Relaxed structures: Ga7P4As3

In Ga7P4As3, one Ga atom in 14 (next to 3 As and 1 P) was replaced by Al or Pb. All runs used one cell of 28 atoms, in which the atoms and the lattice relaxed.

Ga7P4As3 (Imm2), relaxed in r2SCAN:
{"group": "Imm2", "cell": {"a": 3.919, "b": 27.454, "c": 5.538}, "sites": [["As", "2a", 0, 0, 0.2509], ["As", "4d", 0, 0.4259, 0.2505], ["Ga", "2b", 0, 0.5, 0.0081], ["Ga", "4d", 0, 0.0746, 0.0088], ["Ga", "4d", 0, 0.2148, 0.9944], ["Ga", "4d", 0, 0.3535, 0.9932], ["P", "4d", 0, 0.1456, 0.2499], ["P", "4d", 0, 0.2844, 0.2487]]}

Ga7P4As3 (Imm2), relaxed in PBEsol:
{"group": "Imm2", "cell": {"a": 3.911, "b": 27.4, "c": 5.527}, "sites": [["As", "2a", 0, 0, 0.7493], ["As", "4d", 0, 0.4257, 0.7496], ["Ga", "2b", 0, 0.5, 0.9914], ["Ga", "4d", 0, 0.0747, 0.9908], ["Ga", "4d", 0, 0.2149, 0.006], ["Ga", "4d", 0, 0.3533, 0.0071], ["P", "4d", 0, 0.1457, 0.75], ["P", "4d", 0, 0.2843, 0.7512]]}

Ga7P4As3 (Imm2), relaxed in r2SCAN+rVV10+SOC:
{"group": "Imm2", "cell": {"a": 3.906, "b": 27.366, "c": 5.52}, "sites": [["As", "2b", 0, 0.5, 0.7492], ["As", "4d", 0, 0.0741, 0.7496], ["Ga", "2a", 0, 0, 0.9917], ["Ga", "4d", 0, 0.1465, 0.0068], ["Ga", "4d", 0, 0.2852, 0.0057], ["Ga", "4d", 0, 0.4255, 0.9912], ["P", "4d", 0, 0.2156, 0.7513], ["P", "4d", 0, 0.3544, 0.7501]]}

Ga7P4As3 (Imm2), relaxed in HISS:
{"group": "Imm2", "cell": {"a": 3.9, "b": 27.336, "c": 5.515}, "sites": [["As", "2a", 0, 0, 0.2511], ["As", "4d", 0, 0.4259, 0.2506], ["Ga", "2b", 0, 0.5, 0.0083], ["Ga", "4d", 0, 0.0745, 0.0088], ["Ga", "4d", 0, 0.2148, 0.9944], ["Ga", "4d", 0, 0.3535, 0.9933], ["P", "4d", 0, 0.1455, 0.2497], ["P", "4d", 0, 0.2844, 0.2484]]}

Al substituting for Ga (next to 3 As and 1 P) in Ga7P4As3 (Imm2), 1 in 14, relaxed in r2SCAN:
28
Lattice="3.9198 0.0004 -5.5392 3.9198 -0.0004 5.5392 -1.9599 -13.7316 -2.7686" pbc="T T T"
Ga 3.92 -7.83 -5.508
Ga 3.92 -4.025 -5.502
As 1.96 -11.696 -4.157
P 1.96 -3.997 -4.152
P 1.96 -7.81 -4.147
Ga 1.958 -13.729 -2.813
Ga 1.96 -2.047 -2.813
Ga 1.96 -9.707 -2.732
Ga 5.88 -9.709 -2.732
Ga 1.96 -5.9 -2.739
Ga 5.88 -5.905 -2.739
As 0 -13.727 -1.385
P 0 -9.731 -1.384
P 3.92 -9.734 -1.384
P 0 -5.921 -1.378
P 3.92 -5.922 -1.377
As 3.922 -2.035 -1.386
Ga 0 -11.678 -0.049
Ga 3.92 -11.684 -0.048
Ga 3.92 -7.832 0.031
Ga 3.92 -4.026 0.037
As 1.959 -11.697 1.382
P 1.96 -7.814 1.393
P 1.96 -4.002 1.385
As 5.88 -0.001 1.38
Ga 1.962 -13.73 2.726
Al 1.96 -2.047 2.719
As 3.917 -2.036 4.153

Al substituting for Ga (next to 3 As and 1 P) in Ga7P4As3 (Imm2), 1 in 14, relaxed in PBEsol:
28
Lattice="3.9125 0.0005 -5.5283 3.9124 -0.0005 5.5283 -1.9563 -13.7069 -2.763" pbc="T T T"
Ga 3.912 -7.814 -5.495
Ga 3.912 -4.024 -5.49
As 1.957 -11.67 -4.148
P 1.956 -7.793 -4.139
P 1.956 -3.994 -4.145
Ga 1.955 -13.704 -2.81
Ga 1.956 -2.048 -2.81
Ga 1.957 -9.684 -2.725
Ga 5.868 -9.686 -2.724
Ga 1.956 -5.89 -2.731
Ga 5.869 -5.896 -2.731
As 0 -13.698 -1.382
P 0 -9.708 -1.382
P 3.912 -9.713 -1.381
P -0.001 -5.913 -1.376
P 3.913 -5.915 -1.376
As 3.914 -2.036 -1.381
Ga 0 -11.651 -0.051
Ga 3.912 -11.659 -0.05
Ga 3.912 -7.818 0.034
Ga 3.913 -4.026 0.039
As 1.956 -11.672 1.38
P 1.956 -7.798 1.389
P 1.956 -4.003 1.38
As 5.869 -0.001 1.379
Ga 1.958 -13.705 2.718
Al 1.956 -2.048 2.709
As 3.911 -2.037 4.147

Al substituting for Ga (next to 3 As and 1 P) in Ga7P4As3 (Imm2), 1 in 14, relaxed in HISS:
28
Lattice="3.9014 0.0005 -5.5168 3.9016 -0.0004 5.5169 -1.9509 -13.6741 -2.7574" pbc="T T T"
Ga 3.901 -7.797 -5.485
Ga 3.901 -4.007 -5.48
As 1.951 -11.647 -4.141
P 1.951 -7.778 -4.128
P 1.951 -3.98 -4.135
Ga 1.949 -13.671 -2.803
Ga 1.951 -2.037 -2.803
Ga 1.951 -9.668 -2.721
Ga 5.852 -9.67 -2.721
Ga 1.951 -5.875 -2.727
Ga 5.852 -5.88 -2.727
As 0 -13.667 -1.382
P 0 -9.69 -1.378
P 3.901 -9.694 -1.377
P -0.001 -5.896 -1.371
P 3.902 -5.897 -1.37
As 3.902 -2.026 -1.38
Ga 0 -11.63 -0.049
Ga 3.901 -11.637 -0.048
Ga 3.901 -7.8 0.032
Ga 3.902 -4.008 0.037
As 1.95 -11.648 1.376
P 1.951 -7.782 1.388
P 1.951 -3.987 1.379
As 5.852 -0.001 1.374
Ga 1.952 -13.672 2.714
Al 1.951 -2.038 2.707
As 3.901 -2.026 4.137

Pb substituting for Ga (next to 3 As and 1 P) in Ga7P4As3 (Imm2), 1 in 14, relaxed in r2SCAN:
28
Lattice="3.941 0.0015 -5.5683 3.9435 -0.0015 5.5701 -1.9716 -13.9994 -2.7814" pbc="T T T"
Ga 3.941 -7.943 -5.547
Ga 3.934 -4.179 -5.527
As 1.987 -11.871 -4.192
P 1.974 -7.953 -4.174
P 1.97 -4.09 -4.156
Ga 1.981 -13.914 -2.825
Ga 1.974 -9.867 -2.751
Ga 5.909 -9.931 -2.756
Ga 5.913 -6.178 -2.759
Ga 1.971 -6.032 -2.752
Ga 1.974 -2.098 -2.83
As -0.005 -13.668 -1.478
P 3.945 -9.94 -1.393
P -0.005 -9.817 -1.419
P 3.955 -6.096 -1.398
P -0.015 -6.048 -1.407
As 3.778 -2.08 -1.211
Ga 0.001 -11.72 -0.056
Ga 3.943 -11.905 -0.042
Ga 3.942 -8.018 0.028
Ga 3.947 -4.204 0.042
P 1.968 -4.388 1.314
As 1.955 -11.915 1.37
P 1.966 -8.057 1.379
As 5.913 -0.001 1.412
Ga 1.958 -13.934 2.742
Pb 1.978 -2.067 2.686
As 4.116 -2.079 4.358

Pb substituting for Ga (next to 3 As and 1 P) in Ga7P4As3 (Imm2), 1 in 14, relaxed in PBEsol:
28
Lattice="3.9302 0.0017 -5.554 3.9361 -0.0016 5.5582 -1.968 -13.9702 -2.7751" pbc="T T T"
Ga 3.93 -7.924 -5.529
Ga 3.923 -4.174 -5.512
As 1.978 -11.843 -4.178
P 1.968 -7.934 -4.164
P 1.964 -4.088 -4.151
Ga 1.976 -13.888 -2.824
Ga 1.971 -2.098 -2.845
Ga 5.894 -9.905 -2.745
Ga 1.969 -9.841 -2.742
Ga 5.899 -6.164 -2.745
Ga 1.967 -6.021 -2.744
As -0.007 -13.655 -1.466
P 3.934 -9.915 -1.388
P -0.006 -9.792 -1.417
P 3.943 -6.087 -1.392
P -0.013 -6.036 -1.403
As 3.757 -2.081 -1.209
Ga 0.002 -11.692 -0.056
Ga 3.935 -11.876 -0.045
Ga 3.934 -8.001 0.032
Ga 3.938 -4.2 0.043
P 1.963 -4.366 1.321
As 1.953 -11.887 1.37
P 1.961 -8.035 1.376
As 5.899 0 1.408
Ga 1.953 -13.908 2.731
Pb 1.974 -2.065 2.694
As 4.119 -2.079 4.346

Pb substituting for Ga (next to 3 As and 1 P) in Ga7P4As3 (Imm2), 1 in 14, relaxed in r2SCAN+rVV10+SOC:
28
Lattice="3.9256 0.0014 -5.5451 3.9283 -0.0013 5.5469 -1.964 -13.9561 -2.7702" pbc="T T T"
Ga 3.925 -7.916 -5.524
Ga 3.917 -4.164 -5.505
As 1.979 -11.835 -4.172
P 1.967 -7.927 -4.156
P 1.963 -4.076 -4.139
Ga 1.975 -13.873 -2.815
Ga 1.967 -2.091 -2.823
Ga 5.886 -9.903 -2.745
Ga 1.966 -9.836 -2.74
Ga 5.89 -6.161 -2.747
Ga 1.964 -6.012 -2.74
As -0.005 -13.627 -1.47
P 3.93 -9.911 -1.386
P -0.005 -9.784 -1.414
P 3.94 -6.077 -1.391
P -0.015 -6.027 -1.401
As 3.765 -2.073 -1.207
Ga 0.001 -11.681 -0.056
Ga 3.929 -11.87 -0.042
Ga 3.927 -7.994 0.029
Ga 3.934 -4.19 0.042
P 1.96 -4.373 1.309
As 1.947 -11.881 1.365
P 1.958 -8.034 1.372
As 5.891 -0.002 1.408
Ga 1.949 -13.894 2.729
Pb 1.968 -2.061 2.672
As 4.096 -2.072 4.336
